Relaxed structures: TiS2

Biaxial strain was applied to TiS2 in the (110) plane. Positive strain is tensile. The atoms and the rest of the lattice relaxed, so that the only stress is the imposed one.

TiS2 (Fd-3m), relaxed in OFR2 (VASP):
{"group": "Fd-3m", "origin": 2, "cell": {"a": 9.705}, "sites": [["S", "32e", 0.0011, 0.0011, 0.2489], ["Ti", "16c", 0, 0, 0]]}

TiS2 (Fd-3m), relaxed in PBEsol0 (our DFT code):
{"group": "Fd-3m", "origin": 2, "cell": {"a": 9.674}, "sites": [["S", "32e", 0.0018, 0.0018, 0.7482], ["Ti", "16d", 0, 0, 0.5]]}

TiS2 (Fd-3m), -0.75% biaxial strain in the (110) plane, relaxed in r2SCAN (our DFT code):
{"group": "Imma", "cell": {"a": 6.887, "b": 6.97, "c": 9.739}, "sites": [["S", "8h", 0, 0.0056, 0.2516], ["S", "8i", 0.2454, 0.25, 0.4987], ["Ti", "4b", 0, 0, 0.5], ["Ti", "4c", 0.25, 0.25, 0.25]]}

TiS2 (Fd-3m), -0.75% biaxial strain in the (110) plane, relaxed in PBEsol (our DFT code):
{"group": "Imma", "cell": {"a": 6.751, "b": 6.832, "c": 9.547}, "sites": [["S", "8h", 0, 0.0002, 0.2488], ["S", "8i", 0.2492, 0.25, 0.9985], ["Ti", "4b", 0, 0, 0.5], ["Ti", "4c", 0.25, 0.25, 0.25]]}

TiS2 (Fd-3m), -0.75% biaxial strain in the (110) plane, relaxed in LDA (VASP):
{"group": "Imma", "cell": {"a": 6.672, "b": 6.755, "c": 9.435}, "sites": [["S", "8h", 0, 0.0022, 0.7524], ["S", "8i", 0.2468, 0.25, 0.9973], ["Ti", "4b", 0, 0, 0.5], ["Ti", "4c", 0.25, 0.25, 0.25]]}

TiS2 (Fd-3m), -0.75% biaxial strain in the (110) plane, relaxed in OFR2 (VASP):
{"group": "Imma", "cell": {"a": 6.811, "b": 6.896, "c": 9.632}, "sites": [["S", "8h", 0, 0.0026, 0.25], ["S", "8i", 0.2484, 0.25, 0.5002], ["Ti", "4b", 0, 0, 0.5], ["Ti", "4c", 0.25, 0.25, 0.25]]}

TiS2 (Fd-3m), -1.5% biaxial strain in the (110) plane, relaxed in r2SCAN (our DFT code):
{"group": "Imma", "cell": {"a": 6.835, "b": 7.001, "c": 9.666}, "sites": [["S", "8h", 0, 0.0059, 0.2505], ["S", "8i", 0.2461, 0.25, 0.5001], ["Ti", "4b", 0, 0, 0.5], ["Ti", "4c", 0.25, 0.25, 0.25]]}

TiS2 (Fd-3m), -1.5% biaxial strain in the (110) plane, relaxed in PBEsol (our DFT code):
{"group": "Imma", "cell": {"a": 6.7, "b": 6.864, "c": 9.475}, "sites": [["S", "8h", 0, 0.0005, 0.2476], ["S", "8i", 0.2484, 0.25, 0.997], ["Ti", "4b", 0, 0, 0.5], ["Ti", "4c", 0.25, 0.25, 0.25]]}

TiS2 (Fd-3m), -1.5% biaxial strain in the (110) plane, relaxed in LDA (VASP):
{"group": "Imma", "cell": {"a": 6.621, "b": 6.79, "c": 9.364}, "sites": [["S", "8h", 0, 0.0017, 0.7536], ["S", "8i", 0.2462, 0.25, 0.9958], ["Ti", "4b", 0, 0, 0.5], ["Ti", "4c", 0.25, 0.25, 0.25]]}

TiS2 (Fd-3m), -1.5% biaxial strain in the (110) plane, relaxed in OFR2 (VASP):
{"group": "Imma", "cell": {"a": 6.76, "b": 6.928, "c": 9.56}, "sites": [["S", "8h", 0, 0.0029, 0.2488], ["S", "8i", 0.2491, 0.25, 0.5017], ["Ti", "4b", 0, 0, 0.5], ["Ti", "4c", 0.25, 0.25, 0.25]]}

TiS2 (Fd-3m), -1.5% biaxial strain in the (110) plane, relaxed in PBEsol0 (our DFT code):
{"group": "Imma", "cell": {"a": 6.738, "b": 6.888, "c": 9.529}, "sites": [["S", "8h", 0, 0.0038, 0.2496], ["S", "8i", 0.2481, 0.25, 0.5009], ["Ti", "4b", 0, 0, 0.5], ["Ti", "4c", 0.25, 0.25, 0.25]]}

TiS2 (Fd-3m), -1.5% biaxial strain in the (110) plane, relaxed in HSE06 (VASP):
{"group": "Imma", "cell": {"a": 6.816, "b": 6.967, "c": 9.64}, "sites": [["S", "8h", 0, 0.0061, 0.2507], ["S", "8i", 0.2458, 0.25, 0.4997], ["Ti", "4b", 0, 0, 0.5], ["Ti", "4c", 0.25, 0.25, 0.25]]}

TiS2 (Fd-3m), -2.25% biaxial strain in the (110) plane, relaxed in r2SCAN (our DFT code):
{"group": "Imma", "cell": {"a": 6.783, "b": 7.034, "c": 9.592}, "sites": [["S", "8h", 0, 0.0062, 0.2493], ["S", "8i", 0.2468, 0.25, 0.5015], ["Ti", "4b", 0, 0, 0.5], ["Ti", "4c", 0.25, 0.25, 0.25]]}

TiS2 (Fd-3m), -2.25% biaxial strain in the (110) plane, relaxed in PBEsol (our DFT code):
{"group": "Imma", "cell": {"a": 6.649, "b": 6.898, "c": 9.403}, "sites": [["S", "8h", 0, 0.0009, 0.2464], ["S", "8i", 0.2477, 0.25, 0.9955], ["Ti", "4b", 0, 0, 0.5], ["Ti", "4c", 0.25, 0.25, 0.25]]}

TiS2 (Fd-3m), -2.25% biaxial strain in the (110) plane, relaxed in LDA (VASP):
{"group": "Imma", "cell": {"a": 6.571, "b": 6.829, "c": 9.293}, "sites": [["S", "8h", 0, 0.0011, 0.7548], ["S", "8i", 0.2456, 0.25, 0.9942], ["Ti", "4b", 0, 0, 0.5], ["Ti", "4c", 0.25, 0.25, 0.25]]}

TiS2 (Fd-3m), -2.25% biaxial strain in the (110) plane, relaxed in OFR2 (VASP):
{"group": "Imma", "cell": {"a": 6.708, "b": 6.963, "c": 9.487}, "sites": [["S", "8h", 0, 0.0034, 0.2477], ["S", "8i", 0.2497, 0.25, 0.5032], ["Ti", "4b", 0, 0, 0.5], ["Ti", "4c", 0.25, 0.25, 0.25]]}

TiS2 (Fd-3m), -2.25% biaxial strain in the (110) plane, relaxed in PBEsol0 (our DFT code):
{"group": "Imma", "cell": {"a": 6.687, "b": 6.921, "c": 9.457}, "sites": [["S", "8h", 0, 0.0042, 0.2484], ["S", "8i", 0.2487, 0.25, 0.5024], ["Ti", "4b", 0, 0, 0.5], ["Ti", "4c", 0.25, 0.25, 0.25]]}

TiS2 (Fd-3m), -2.25% biaxial strain in the (110) plane, relaxed in HSE06 (VASP):
{"group": "Imma", "cell": {"a": 6.764, "b": 7.002, "c": 9.566}, "sites": [["S", "8h", 0, 0.0065, 0.2494], ["S", "8i", 0.2463, 0.25, 0.5012], ["Ti", "4b", 0, 0, 0.5], ["Ti", "4c", 0.25, 0.25, 0.25]]}

TiS2 (Fd-3m), -2.25% biaxial strain in the (110) plane, other dimensions held, relaxed in r2SCAN (our DFT code):
{"group": "Imma", "cell": {"a": 6.783, "b": 6.939, "c": 9.592}, "sites": [["S", "8h", 0, 0.0035, 0.2494], ["S", "8i", 0.2483, 0.25, 0.5011], ["Ti", "4b", 0, 0, 0.5], ["Ti", "4c", 0.25, 0.25, 0.25]]}

TiS2 (Fd-3m), -2.25% biaxial strain in the (110) plane, other dimensions held, relaxed in PBEsol (our DFT code):
{"group": "Imma", "cell": {"a": 6.649, "b": 6.802, "c": 9.403}, "sites": [["S", "8h", 0, 0.002, 0.7535], ["S", "8i", 0.246, 0.25, 0.9959], ["Ti", "4b", 0, 0, 0.5], ["Ti", "4c", 0.25, 0.25, 0.25]]}

TiS2 (Fd-3m), -2.25% biaxial strain in the (110) plane, other dimensions held, relaxed in LDA (VASP):
{"group": "Imma", "cell": {"a": 6.571, "b": 6.722, "c": 9.293}, "sites": [["S", "8h", 0, 0.0043, 0.7547], ["S", "8i", 0.2438, 0.25, 0.9947], ["Ti", "4b", 0, 0, 0.5], ["Ti", "4c", 0.25, 0.25, 0.25]]}

TiS2 (Fd-3m), -2.25% biaxial strain in the (110) plane, other dimensions held, relaxed in OFR2 (VASP):
{"group": "Imma", "cell": {"a": 6.708, "b": 6.863, "c": 9.487}, "sites": [["S", "8h", 0, 0.0004, 0.2477], ["S", "8i", 0.2486, 0.25, 0.9972], ["Ti", "4b", 0, 0, 0.5], ["Ti", "4c", 0.25, 0.25, 0.25]]}

TiS2 (Fd-3m), -2.25% biaxial strain in the (110) plane, other dimensions held, relaxed in PBEsol0 (our DFT code):
{"group": "Imma", "cell": {"a": 6.687, "b": 6.841, "c": 9.457}, "sites": [["S", "8h", 0, 0.0018, 0.2485], ["S", "8i", 0.2499, 0.25, 0.998], ["Ti", "4b", 0, 0, 0.5], ["Ti", "4c", 0.25, 0.25, 0.25]]}

TiS2 (Fd-3m), -2.25% biaxial strain in the (110) plane, other dimensions held, relaxed in HSE06 (VASP):
{"group": "Imma", "cell": {"a": 6.764, "b": 6.92, "c": 9.566}, "sites": [["S", "8h", 0, 0.0042, 0.2495], ["S", "8i", 0.2476, 0.25, 0.5009], ["Ti", "4b", 0, 0, 0.5], ["Ti", "4c", 0.25, 0.25, 0.25]]}
